Relaxed structures from a DFT study of B on Bi's site in Bi2Te3 (R-3m)

They can include metastable forms and reference structures, such as a clean host or a free molecule. Learned potentials proposed many of the starting structures, and made any amorphous part.

A periodic cell (BBi19Te30, charge -2), relaxed in HSE06:
50
Lattice="-10.9873 3.8061 0 -2.1975 6.3435 -10.4599 -2.1975 -8.8809 -10.4599" pbc="T T T"
Bi -8.666 0.04 -18.998
Bi -13.167 0.005 -18.89
Te -6.596 -1.321 -17.225
Te -10.921 -1.237 -17.221
Te -13.186 2.559 -17.241
Te -13.12 -2.501 -14.279
Te -4.369 -2.505 -14.3
Te -8.763 -2.486 -14.24
Te -10.899 1.324 -14.217
Te -6.599 1.28 -14.201
Te -13.196 5.131 -14.211
Te -8.826 5.147 -14.213
Bi -13.139 0.015 -12.654
Bi -10.976 -3.786 -12.531
Bi -6.557 -3.79 -12.541
Bi -4.39 0.014 -12.543
Bi -6.648 3.837 -12.523
Bi -13.245 7.674 -12.535
Bi -8.709 -0.029 -12.446
Bi -11.055 3.771 -12.449
Te -4.353 -5.018 -10.552
Te -13.185 -5.067 -10.471
Te -8.771 -5.057 -10.48
Te -10.991 -1.273 -10.474
Te -6.553 -1.284 -10.521
Te -2.246 -1.261 -10.498
Te -4.435 2.506 -10.5
Te -6.553 6.364 -10.502
Te -8.828 2.544 -10.433
Te -11.001 6.351 -10.438
Bi -2.23 -6.296 -8.468
Bi -8.716 -2.476 -8.495
Bi -2.245 1.157 -8.502
Bi -11.111 1.299 -8.459
Bi -6.596 1.149 -8.434
Bi -4.376 5.006 -8.424
Bi -8.776 5.087 -8.438
B -4.415 -2.597 -7.068
Te -6.286 -3.676 -6.813
Te -2.554 -3.673 -6.718
Te -4.416 -0.457 -6.708
Te -8.874 -0.027 -6.735
Te -6.599 3.711 -6.735
Te -2.214 3.71 -6.736
Te -11.021 3.779 -6.748
Te -2.23 -1.214 -3.755
Te -8.781 2.581 -3.783
Te -4.381 2.563 -3.778
Bi -6.616 1.265 -2.042
Bi -2.195 1.377 -1.993

A periodic cell (BBi19Te30), relaxed in DD-RSH-CAM:
50
Lattice="-10.9873 3.8061 0 -2.1975 6.3435 -10.4599 -2.1975 -8.8809 -10.4599" pbc="T T T"
Te -4.389 -2.513 -20.867
Bi -8.697 -0.033 -18.974
Bi -13.159 -0.001 -18.827
Te -13.197 2.554 -17.165
Te -6.619 -1.347 -17.127
Te -10.936 -1.242 -17.098
Te -13.145 -2.493 -14.285
Te -8.767 -2.483 -14.273
Te -4.364 -2.475 -14.307
Te -10.964 1.333 -14.219
Te -6.598 1.296 -14.22
Te -13.179 5.131 -14.224
Te -8.795 5.123 -14.219
Bi -13.17 0.026 -12.598
Bi -6.572 3.831 -12.556
Bi -10.966 -3.784 -12.513
Bi -6.572 -3.791 -12.541
Bi -4.414 0.003 -12.497
Bi -11.069 3.796 -12.46
Bi -13.201 7.625 -12.525
Bi -8.745 -0.038 -12.447
Te -8.78 -5.061 -10.459
Te -4.404 -5.037 -10.512
Te -6.582 -1.287 -10.525
Te -2.206 -1.243 -10.496
Te -4.406 2.518 -10.456
Te -10.998 -1.283 -10.439
Te -8.793 2.537 -10.374
Te -10.967 6.343 -10.39
Te -6.59 6.364 -10.413
Bi -2.266 -6.41 -8.478
Bi -8.761 -2.473 -8.469
Bi -6.673 1.172 -8.452
Bi -2.151 1.19 -8.486
Bi -11.078 1.331 -8.446
Bi -4.388 4.995 -8.358
Bi -8.764 5.093 -8.343
B -4.424 -2.58 -7.113
Te -6.305 -3.665 -6.81
Te -2.551 -3.677 -6.794
Te -4.404 -0.404 -6.806
Te -8.887 -0.026 -6.676
Te -2.197 3.713 -6.655
Te -10.999 3.771 -6.656
Te -6.594 3.677 -6.649
Te -2.159 -1.235 -3.761
Te -8.768 2.581 -3.799
Te -4.35 2.558 -3.824
Bi -6.569 1.289 -2.081
Bi -2.177 1.399 -1.987

A periodic cell (BBi19Te30, charge -1, net moment 1 μB), relaxed in DD-RSH-CAM:
50
Lattice="-10.9873 3.8061 0 -2.1975 6.3435 -10.4599 -2.1975 -8.8809 -10.4599" pbc="T T T"
Bi -8.685 0.015 -18.989
Bi -13.171 0 -18.86
Te -6.608 -1.326 -17.174
Te -10.934 -1.24 -17.158
Te -13.196 2.555 -17.201
Te -13.138 -2.495 -14.304
Te -8.765 -2.48 -14.28
Te -4.367 -2.484 -14.328
Te -10.931 1.336 -14.242
Te -6.596 1.291 -14.237
Te -13.187 5.136 -14.239
Te -8.81 5.133 -14.243
Bi -6.567 -3.787 -12.562
Bi -13.15 0.022 -12.647
Bi -6.611 3.837 -12.556
Bi -10.971 -3.786 -12.539
Bi -8.726 -0.027 -12.464
Bi -4.401 0.012 -12.537
Bi -11.054 3.787 -12.465
Bi -13.221 7.65 -12.543
Te -8.778 -5.062 -10.482
Te -4.381 -5.019 -10.542
Te -10.992 -1.274 -10.472
Te -6.565 -1.286 -10.534
Te -2.228 -1.254 -10.506
Te -4.42 2.513 -10.484
Te -6.572 6.364 -10.469
Te -2.197 -8.861 -10.449
Te -8.811 2.539 -10.416
Te -10.987 6.344 -10.426
Bi -2.254 -6.336 -8.482
Bi -8.734 -2.482 -8.485
Bi -2.211 1.16 -8.493
Bi -11.098 1.306 -8.458
Bi -6.63 1.149 -8.446
Bi -4.385 5.005 -8.392
Bi -8.775 5.085 -8.394
B -4.418 -2.582 -7.115
Te -6.301 -3.675 -6.807
Te -2.546 -3.681 -6.747
Te -4.415 -0.421 -6.729
Te -8.877 -0.033 -6.701
Te -6.598 3.69 -6.688
Te -2.212 3.711 -6.69
Te -11.014 3.767 -6.697
Te -2.195 -1.218 -3.775
Te -8.775 2.583 -3.813
Te -4.361 2.563 -3.82
Bi -6.591 1.273 -2.079
Bi -2.183 1.392 -1.998

A periodic cell (BBi19Te30, charge -2), relaxed in DD-RSH-CAM:
50
Lattice="-10.9873 3.8061 0 -2.1975 6.3435 -10.4599 -2.1975 -8.8809 -10.4599" pbc="T T T"
Bi -8.67 0.04 -18.991
Bi -13.17 0.005 -18.879
Te -6.598 -1.322 -17.196
Te -10.921 -1.238 -17.191
Te -13.187 2.556 -17.21
Te -13.118 -2.499 -14.309
Te -8.759 -2.48 -14.27
Te -4.369 -2.5 -14.335
Te -10.892 1.327 -14.247
Te -6.596 1.276 -14.224
Te -13.198 5.137 -14.241
Te -8.834 5.152 -14.239
Bi -13.138 0.016 -12.668
Bi -6.557 -3.791 -12.553
Bi -4.387 0.011 -12.552
Bi -10.973 -3.787 -12.542
Bi -8.712 -0.029 -12.455
Bi -11.054 3.771 -12.46
Bi -6.648 3.836 -12.536
Bi -13.24 7.674 -12.547
Te -4.351 -5.007 -10.551
Te -13.185 -5.067 -10.47
Te -8.772 -5.057 -10.481
Te -10.992 -1.274 -10.475
Te -6.548 -1.286 -10.521
Te -2.248 -1.266 -10.493
Te -4.438 2.51 -10.502
Te -6.554 6.362 -10.501
Te -8.828 2.545 -10.432
Te -11.003 6.351 -10.437
Bi -2.23 -6.296 -8.46
Bi -8.717 -2.478 -8.485
Bi -2.251 1.162 -8.492
Bi -6.596 1.152 -8.423
Bi -11.11 1.295 -8.446
Bi -4.38 5.007 -8.412
Bi -8.778 5.088 -8.427
B -4.414 -2.599 -7.058
Te -6.29 -3.681 -6.789
Te -2.552 -3.68 -6.691
Te -4.416 -0.462 -6.68
Te -8.874 -0.034 -6.702
Te -6.604 3.706 -6.702
Te -2.217 3.705 -6.705
Te -11.027 3.775 -6.718
Te -2.226 -1.205 -3.781
Te -8.776 2.586 -3.814
Te -4.377 2.563 -3.81
Bi -6.614 1.267 -2.051
Bi -2.19 1.377 -2.003
